Relaxed structures: CaAg2In

The outermost plane of Ag on both faces of a (10-10) film of CaAg2In was replaced by Cu, Zn or Cd. The film has 16 atoms in its cell. They relaxed, at the in-plane lattice that an earlier step gave it.

A (10-10) film of CaAg2In, about 8 Å thick (on the ordered crystal's own axes), relaxed in PBEsol:
16
Lattice="4.7464 0 0 0 9.0114 0 0 0 19.8561" pbc="T T F"
Ca 0 2.253 6.65
Ag 0 5.39 6.695
Ag 0 8.127 6.695
In 2.373 0.095 7.728
In 2.373 4.411 7.728
Ag 0 0.772 9.332
Ag 0 3.733 9.332
Ca 0 6.759 9.353
Ca 2.373 2.253 10.503
Ag 2.373 5.278 10.524
Ag 2.373 8.239 10.524
In 0 4.6 12.128
In 0 8.917 12.128
Ag 2.373 0.884 13.161
Ag 2.373 3.622 13.161
Ca 2.373 6.759 13.206

A (10-10) film of CaAg2In, about 8 Å thick (on the ordered crystal's own axes), relaxed in r2SCAN:
16
Lattice="4.7464 0 0 0 9.0114 0 0 0 19.8561" pbc="T T F"
Ca 0 2.253 6.599
Ag 0 5.388 6.601
Ag 0 8.129 6.601
In 2.373 0.109 7.679
In 2.373 4.397 7.679
Ag 0 0.783 9.347
Ag 0 3.723 9.347
Ca 0 6.759 9.298
Ag 2.373 5.288 10.509
Ag 2.373 8.229 10.509
Ca 2.373 2.253 10.558
In 0 4.615 12.177
In 0 8.902 12.177
Ag 2.373 0.882 13.255
Ag 2.373 3.624 13.255
Ca 2.373 6.759 13.257

A (10-10) film of CaAg2In, about 8 Å thick (on the ordered crystal's own axes), with Cu for the outermost Ag, relaxed in PBEsol:
16
Lattice="4.7464 0 0 0 9.0114 0 0 0 19.5544" pbc="T T F"
Ca 0 2.253 6.553
Cu 0 5.549 6.938
Cu 0 7.969 6.938
In 2.373 4.906 7.583
In 2.373 8.611 7.583
Ag 0 0.683 9.051
Ag 0 3.823 9.051
Ca 0 6.759 9.542
Ca 2.373 2.253 10.012
Ag 2.373 5.189 10.504
Ag 2.373 8.328 10.504
In 0 0.4 11.972
In 0 4.105 11.972
Cu 2.373 1.043 12.616
Cu 2.373 3.463 12.616
Ca 2.373 6.759 13.001

A (10-10) film of CaAg2In, about 8 Å thick (on the ordered crystal's own axes), with Cu for the outermost Ag, relaxed in r2SCAN:
16
Lattice="4.7464 0 0 0 9.0114 0 0 0 19.5544" pbc="T T F"
Ca 0 2.253 6.504
Cu 0 5.549 6.883
Cu 0 7.968 6.883
In 2.373 4.851 7.515
In 2.373 8.666 7.515
Ag 0 0.696 9.054
Ag 0 3.809 9.054
Ca 0 6.759 9.495
Ca 2.373 2.253 10.06
Ag 2.373 5.202 10.5
Ag 2.373 8.315 10.5
In 0 0.345 12.039
In 0 4.16 12.039
Cu 2.373 1.043 12.672
Cu 2.373 3.462 12.672
Ca 2.373 6.759 13.051

A (10-10) film of CaAg2In, about 8 Å thick (on the ordered crystal's own axes), with Zn for the outermost Ag, relaxed in PBEsol:
16
Lattice="4.7464 0 0 0 9.0114 0 0 0 19.5544" pbc="T T F"
Ca 0 2.253 6.56
Zn 0 5.484 6.626
Zn 0 8.033 6.626
In 2.373 0.054 7.505
In 2.373 4.452 7.505
Ag 0 0.699 9.197
Ag 0 3.807 9.197
Ca 0 6.759 9.369
Ca 2.373 2.253 10.185
Ag 2.373 5.204 10.357
Ag 2.373 8.313 10.357
In 0 4.559 12.049
In 0 8.958 12.049
Zn 2.373 0.978 12.928
Zn 2.373 3.527 12.928
Ca 2.373 6.759 12.995

A (10-10) film of CaAg2In, about 8 Å thick (on the ordered crystal's own axes), with Zn for the outermost Ag, relaxed in r2SCAN:
16
Lattice="4.7464 0 0 0 9.0114 0 0 0 19.5544" pbc="T T F"
Ca 0 2.253 6.495
Zn 0 5.487 6.583
Zn 0 8.03 6.583
In 2.373 0.054 7.454
In 2.373 4.451 7.454
Ag 0 0.704 9.191
Ag 0 3.801 9.191
Ca 0 6.759 9.334
Ca 2.373 2.253 10.221
Ag 2.373 5.21 10.363
Ag 2.373 8.307 10.363
In 0 4.56 12.1
In 0 8.957 12.1
Zn 2.373 0.981 12.971
Zn 2.373 3.525 12.971
Ca 2.373 6.759 13.059

A (10-10) film of CaAg2In, about 8 Å thick (on the ordered crystal's own axes), with Cd for the outermost Ag, relaxed in PBEsol:
16
Lattice="4.7464 0 0 0 9.0114 0 0 0 19.5544" pbc="T T F"
Cd 0 5.369 6.255
Cd 0 8.148 6.255
Ca 0 2.253 6.536
In 2.373 0.279 7.595
In 2.373 4.227 7.595
Ca 0 6.759 9.149
Ag 0 0.746 9.245
Ag 0 3.76 9.245
Ag 2.373 5.251 10.31
Ag 2.373 8.266 10.31
Ca 2.373 2.253 10.405
In 0 4.784 11.959
In 0 8.733 11.959
Ca 2.373 6.759 13.019
Cd 2.373 0.864 13.3
Cd 2.373 3.642 13.3

A (10-10) film of CaAg2In, about 8 Å thick (on the ordered crystal's own axes), with Cd for the outermost Ag, relaxed in r2SCAN:
16
Lattice="4.7464 0 0 0 9.0114 0 0 0 19.5544" pbc="T T F"
Cd 0 5.37 6.177
Cd 0 8.147 6.177
Ca 0 2.253 6.477
In 2.373 0.283 7.563
In 2.373 4.223 7.563
Ca 0 6.759 9.103
Ag 0 0.75 9.242
Ag 0 3.755 9.242
Ag 2.373 5.256 10.312
Ag 2.373 8.261 10.312
Ca 2.373 2.253 10.451
In 0 4.788 11.991
In 0 8.729 11.991
Ca 2.373 6.759 13.077
Cd 2.373 0.864 13.377
Cd 2.373 3.641 13.377
